Relaxed structures: LaMg4Si3

One point defect at a time was put into LaMg4Si3: Si vacancy (8-fold site); Si vacancy (9-fold site); H interstitial. The perfect cell has 32 atoms. Its lattice was held, and the atoms relaxed.

A neutral Si vacancy (8-fold site) in LaMg4Si3 (P4/mmm), 32-atom cell, relaxed in PBEsol (VASP):
{"group": "I4/mmm", "cell": {"a": 8.836, "c": 17.216}, "sites": [["La", "4d", 0, 0.5, 0.25], ["La", "4e", 0, 0, 0.245], ["Mg", "16n", 0, 0.2414, 0.0884], ["Mg", "16n", 0, 0.2509, 0.4085], ["Si", "2b", 0, 0, 0.5], ["Si", "4c", 0, 0.5, 0], ["Si", "16m", 0.2483, 0.2483, 0.1818]]}

A neutral Si vacancy (9-fold site) in LaMg4Si3 (P4/mmm), 32-atom cell, relaxed in PBEsol (VASP):
{"group": "I4mm", "cell": {"a": 8.836, "c": 17.216}, "sites": [["La", "8c", 0.2441, 0.2441, 0.252], ["Mg", "8d", 0, 0.2403, 0.9049], ["Mg", "8d", 0, 0.2415, 0.5951], ["Mg", "8d", 0, 0.2522, 0.0904], ["Mg", "8d", 0, 0.2523, 0.4109], ["Si", "2a", 0, 0, 0.1817], ["Si", "2a", 0, 0, 0.3179], ["Si", "2a", 0, 0, 0.7987], ["Si", "4b", 0, 0.5, 0.1835], ["Si", "4b", 0, 0.5, 0.3187], ["Si", "8c", 0.2498, 0.2498, 0.5005]]}

A neutral H interstitial in LaMg4Si3 (P4/mmm), 32-atom cell, relaxed in PBEsol (VASP):
{"group": "I4mm", "cell": {"a": 8.836, "c": 17.216}, "sites": [["H", "2a", 0, 0, 0.1162], ["La", "2a", 0, 0, 0.4898], ["La", "2a", 0, 0, 0.9913], ["La", "4b", 0, 0.5, 0.4979], ["Mg", "8d", 0, 0.2412, 0.1555], ["Mg", "8d", 0, 0.2516, 0.6542], ["Mg", "8d", 0, 0.2524, 0.8362], ["Mg", "8d", 0, 0.2557, 0.3391], ["Si", "2a", 0, 0, 0.26], ["Si", "2a", 0, 0, 0.7457], ["Si", "4b", 0, 0.5, 0.2442], ["Si", "8c", 0.2485, 0.2485, 0.9287], ["Si", "8c", 0.2495, 0.2495, 0.5644]]}
